Relaxed structures: WMo2Se2Te4

In WMo2Se2Te4, every W atom was replaced by Nb, Hf or Re. Each began in the structure of WMo2Se2Te4, and the atoms and the lattice relaxed within its symmetry.

NbMo2Se2Te4 (P-6m2), relaxed in rVV10:
{"group": "P-6m2", "cell": {"a": 3.565, "c": 21.2}, "sites": [["Mo", "2h", "1/3", "2/3", 0.3167], ["Nb", "1a", 0, 0, 0], ["Se", "2h", "1/3", "2/3", 0.0788], ["Te", "2g", 0, 0, 0.2301], ["Te", "2g", 0, 0, 0.4035]]}

HfMo2Se2Te4 (P-6m2), relaxed in rVV10:
{"group": "P-6m2", "cell": {"a": 3.635, "c": 21.242}, "sites": [["Hf", "1a", 0, 0, 0], ["Mo", "2h", "1/3", "2/3", 0.3185], ["Se", "2h", "1/3", "2/3", 0.0804], ["Te", "2g", 0, 0, 0.2334], ["Te", "2g", 0, 0, 0.4039]]}

ReMo2Se2Te4 (P-6m2), unstable to distortion according to a learned potential, relaxed in rVV10:
{"group": "P-6m2", "cell": {"a": 3.556, "c": 21.125}, "sites": [["Mo", "2h", "1/3", "2/3", 0.3159], ["Re", "1a", 0, 0, 0], ["Se", "2h", "1/3", "2/3", 0.073], ["Te", "2g", 0, 0, 0.2288], ["Te", "2g", 0, 0, 0.4031]]}
